Relaxed structures: Sr2TaNbO7

In Sr2TaNbO7, a fraction x of the Sr atoms was replaced by Ba. Every composition used one cell of 11 atoms with 2 of these sites, and the atoms and the lattice relaxed.

BaSrTaNbO7 (P1), relaxed in PBEsol (doubtful: it relaxed to a cell whose proportions differ from the given one's by over 8%):
11
Lattice="6.3375 -0.0798 -0.0249 -2.5362 5.8015 -0.0304 -0.6686 -1.0118 5.5877" pbc="T T T"
Sr 0.268 3.939 -0.026
O -0.526 1.945 1.119
O 1.985 0.12 1.257
O 1.912 2.92 1.686
Ta 0.683 1.044 2.182
O 5.911 -0.515 2.75
Nb 2.454 3.703 3.344
O 1.149 1.78 3.877
O 3.783 2.851 4.267
O 1.163 4.426 4.416
Ba 2.886 0.749 5.56

Ba2TaNbO7 (Cm), relaxed in PBEsol:
{"group": "Cm", "cell": {"a": 7.848, "b": 10.491, "c": 5.47, "beta": 101.88}, "sites": [["Ba", "4b", 0.0005, 0.3046, 0.9998], ["Nb", "2a", 0.2258, 0, 0.4122], ["O", "2a", 0.1082, 0.5, 0.2967], ["O", "2a", 0.3898, 0, 0.7032], ["O", "2a", 0.4991, 0.5, 0.4992], ["O", "4b", 0.2396, 0.1435, 0.2279], ["O", "4b", 0.2608, 0.356, 0.7731], ["Ta", "2a", 0.2753, 0.5, 0.5872]]}
